Computed properties of CdMn2TiO6 (R3)

CdMn2TiO6 was modelled from ZnMn2SnO6 (R3) by replacing Zn by Cd, then replacing Sn by Ti.

HSE06: hybrid DFT (our DFT code), gave the structure
r2SCAN: meta-GGA DFT (our DFT code), relaxed for itself

Computing times, on virtual CPUs of a shared AMD EPYC server
Method | k-points | One run
HSE06 (our DFT code) | 3×3×3 | 92 s on 1 CPU
r2SCAN (our DFT code) | 6×6×6 | 2.3 min on 1 CPU
LAK (VASP) | 6×6×6 | not given
OFR2 (VASP) | 6×6×6 | not given
N12-SX (VASP) | 3×3×3 | not given
G0W0@r2SCAN (VASP) | 4×4×4 | not given
evGW@r2SCAN (VASP) | 2×2×2 | not given
PBEsol+DMFT (w2dynamics) | 8×8×8 | not given
One run is the wall time to compute the 10-atom cell from scratch, at fixed geometry with those k-points, plus any analysis of its bands, orbitals and charges, which differs between methods. Semilocal runs correct the energies, forces and stresses of HSE06 (our DFT code) and N12-SX (VASP) for a coarse k-mesh, and a single run's time leaves them out. DMFT's k-points and times are for primitive cells, which can have fewer atoms, and one run covers its bands and all the iterations of its loop.

The formation energy's elemental references include antiferromagnetic fcc Mn. The HSE06 k-mesh is coarse, which can put its gap about 0.05 eV off. Bulk CdMn2TiO6 was computed with parallel spins. At its relaxed geometry under PBEsol, the lower of two antiparallel starts ends within 15 meV per magnetic atom, so the true order is left open.

The crystal is trigonal (R3). Its primitive cell in JSON:
{"lattice_angstrom": [[2.5576, 1.4766, 4.8293], [-2.5576, 1.4766, 4.8293], [0.0, -2.9532, 4.8293]], "species": ["O", "O", "O", "O", "O", "O", "Mn", "Mn", "Cd", "Ti"], "fractional": [[0.451, 0.0631, 0.6526], [0.0631, 0.6526, 0.451], [0.6526, 0.451, 0.0631], [0.5739, 0.8532, 0.1846], [0.8532, 0.1846, 0.5739], [0.1846, 0.5739, 0.8532], [0.79, 0.79, 0.79], [0.2731, 0.2731, 0.2731], [0.002, 0.002, 0.002], [0.4798, 0.4798, 0.4798]]}

At 0 K, HSE06 finds no imaginary vibration at the zone centre.

Property | Method and value
Band gap (eV) | HSE06 gives 2.27, r2SCAN gives 0.72
Formation energy (eV/atom) | HSE06 gives −2.095, r2SCAN gives −2.296
Spin moment per atom (μB) | HSE06 gives 0.80, r2SCAN gives 0.80
Volume per atom (Å³) | HSE06 gives 10.94, r2SCAN gives 10.87

evGW@r2SCAN tends to overestimate gaps. The self-consistent evGW@r2SCAN in the program VASP gives a band gap of 3.10 eV. Dynamical mean-field theory (PBEsol+DMFT in w2dynamics; U = 6.8 eV and J = 0.76 eV on Mn d; a static U of 8 eV on O p) describes the paramagnet at 600 K. Such results depend on U and J, and a gap is typically 0.6 eV off. The paramagnet is an insulator, whose states are 64% Mn d just below the gap and 24% just above. It has a gap of about 2.6 eV and unscreened d moments of up to 4.8 μB. These are doubtful, since the loop parted the Mn sites' d counts by 0.6 electrons, which may be an artefact of its fixed density.